Monoclinic Cs2TeBr4I2 from first principles

This crystal was modelled from K2TeBr4I2 (C2/m) by replacing K by Cs.

Method
Structure relaxed by r2SCAN in our DFT code. Also run on that structure: the hybrid HSE06 (our DFT code). Relaxed separately: PBEsol (our DFT code) and the machine-learned potential PET-OMAD-S+D3(BJ).

Computing times, on virtual CPUs of a shared AMD EPYC server
Method | k-points | One run
r2SCAN (our DFT code) | 4×4×4 | 94 s on 1 CPU
PBEsol (our DFT code) | 4×4×4 | 28 s on 1 CPU
SCAN (VASP) | 4×4×4 | not given
v2-sregTM (VASP) | 4×4×4 | not given
HSE06 (our DFT code) | 2×2×2 | 59 s on 1 CPU
HSEsol (VASP) | 2×2×2 | not given
PET-OMAD-S+D3(BJ) | n/a | under 1 s on 1 CPU
One run is the wall time to compute the 9-atom cell from scratch, at fixed geometry with those k-points, plus any analysis of its bands, orbitals and charges, which differs between methods.

To within 0.02 Å, the relaxed crystal has the higher symmetry I4/mmm. In a test of crystals so near a higher symmetry, about one in twenty had stopped over 1 meV per atom short of its minimum. Spin-orbit coupling is left out of the properties listed below, though the crystal holds I and Te. The formation energy's elemental references include the Br2 molecule and the I2 molecule.

Structure
Monoclinic, C2/m (No. 12), with a = 13.843 Å, b = 8.105 Å, c = 8.106 Å, β = 125.8°
Cs 4i (1/4, 0, 0.750)
Br 8j (0.4999, 0.262, 0.238)
Te 2a (0, 0, 0)
I 4i (0.2628, 0, 0.263)

Te has 4 Br at 2.73 and 2 I at 2.95 Å.

Properties
Property | Method and value
Band gap (eV) | r2SCAN gives 1.76, HSE06 gives 2.11, PBEsol gives 1.41
Formation energy (eV/atom) | r2SCAN gives −1.277, PBEsol gives −1.180, PET-OMAD-S+D3(BJ) gives −1.318
Volume per atom (Å³) | r2SCAN gives 40.96, PBEsol gives 38.50, PET-OMAD-S+D3(BJ) gives 35.29
Bulk modulus (GPa) | PBEsol gives 11, PET-OMAD-S+D3(BJ) gives 19
Harmonic-mean electron mass (m_e) | PBEsol gives 0.322
Harmonic-mean hole mass (m_e) | r2SCAN gives 1.13, PBEsol gives 1.09

In r2SCAN the gap is indirect; the valence edge is mainly I p and Br p.

Experiment
The measured band gap is 1.73 eV at 300 K (Folgueras et al., 2021; on samples of about this composition whose sites are disordered), while HSE06 gives 2.11 eV.

Stability
At 0 K, r2SCAN finds no imaginary vibration at the zone centre.